Relaxed structures: SiO2

Hydrostatic pressure was applied to SiO2. The atoms and the lattice relaxed at each pressure.

SiO2 (P3121), at 10 GPa, relaxed in PBE (Quantum ESPRESSO):
{"group": "P3_121", "cell": {"a": 4.669, "c": 5.265}, "sites": [["O", "6c", 0.0965, 0.6995, 0.9272], ["Si", "3b", 0, 0.4485, "1/6"]]}

SiO2 (P3121), at 20 GPa, relaxed in PBE (Quantum ESPRESSO):
{"group": "P3_121", "cell": {"a": 4.463, "c": 5.176}, "sites": [["O", "6c", 0.0667, 0.6845, 0.9195], ["Si", "3b", 0, 0.4364, "1/6"]]}
